Relaxed structures: ZrSi2

Hydrostatic pressure was applied to ZrSi2. The atoms and the lattice relaxed at each pressure.

ZrSi2 (Cmcm), relaxed in LDA (GPAW):
{"group": "Cmcm", "cell": {"a": 3.65, "b": 14.483, "c": 3.634}, "sites": [["Si", "4c", 0, 0.2502, 0.75], ["Si", "4c", 0, 0.4461, 0.25], ["Zr", "4c", 0, 0.1047, 0.25]]}

ZrSi2 (Cmcm), at 5 GPa, relaxed in r2SCAN (VASP):
{"group": "Cmcm", "cell": {"a": 3.651, "b": 14.603, "c": 3.634}, "sites": [["Si", "4c", 0, 0.2503, 0.75], ["Si", "4c", 0, 0.4476, 0.25], ["Zr", "4c", 0, 0.1052, 0.25]]}

ZrSi2 (Cmcm), at 5 GPa, relaxed in PBEsol (VASP):
{"group": "Cmcm", "cell": {"a": 3.641, "b": 14.33, "c": 3.627}, "sites": [["Si", "4c", 0, 0.2502, 0.25], ["Si", "4c", 0, 0.4452, 0.75], ["Zr", "4c", 0, 0.1042, 0.75]]}

ZrSi2 (Cmcm), at 10 GPa, relaxed in r2SCAN (VASP):
{"group": "Cmcm", "cell": {"a": 3.62, "b": 14.378, "c": 3.606}, "sites": [["Si", "4c", 0, 0.2502, 0.75], ["Si", "4c", 0, 0.4468, 0.25], ["Zr", "4c", 0, 0.1047, 0.25]]}

ZrSi2 (Cmcm), at 10 GPa, relaxed in PBEsol (VASP):
{"group": "Cmcm", "cell": {"a": 3.611, "b": 14.107, "c": 3.601}, "sites": [["Si", "4c", 0, 0.2502, 0.75], ["Si", "4c", 0, 0.4443, 0.25], ["Zr", "4c", 0, 0.1036, 0.25]]}

ZrSi2 (Cmcm), at 15 GPa, relaxed in r2SCAN (VASP):
{"group": "Cmcm", "cell": {"a": 3.593, "b": 14.177, "c": 3.581}, "sites": [["Si", "4c", 0, 0.2502, 0.75], ["Si", "4c", 0, 0.446, 0.25], ["Zr", "4c", 0, 0.1042, 0.25]]}

ZrSi2 (Cmcm), at 15 GPa, relaxed in PBEsol (VASP):
{"group": "Cmcm", "cell": {"a": 3.585, "b": 13.911, "c": 3.578}, "sites": [["Si", "4c", 0, 0.2502, 0.75], ["Si", "4c", 0, 0.4435, 0.25], ["Zr", "4c", 0, 0.1032, 0.25]]}

ZrSi2 (Cmcm), at 20 GPa, relaxed in r2SCAN (VASP):
{"group": "Cmcm", "cell": {"a": 3.569, "b": 13.984, "c": 3.561}, "sites": [["Si", "4c", 0, 0.2501, 0.25], ["Si", "4c", 0, 0.4452, 0.75], ["Zr", "4c", 0, 0.1037, 0.75]]}

ZrSi2 (Cmcm), at 20 GPa, relaxed in PBEsol (VASP):
{"group": "Cmcm", "cell": {"a": 3.561, "b": 13.737, "c": 3.556}, "sites": [["Si", "4c", 0, 0.2501, 0.25], ["Si", "4c", 0, 0.4428, 0.75], ["Zr", "4c", 0, 0.1027, 0.75]]}

ZrSi2 (Cmcm), at 20 GPa, relaxed in LDA (GPAW):
{"group": "Cmcm", "cell": {"a": 3.541, "b": 13.677, "c": 3.535}, "sites": [["Si", "4c", 0, 0.2501, 0.75], ["Si", "4c", 0, 0.4429, 0.25], ["Zr", "4c", 0, 0.1028, 0.25]]}
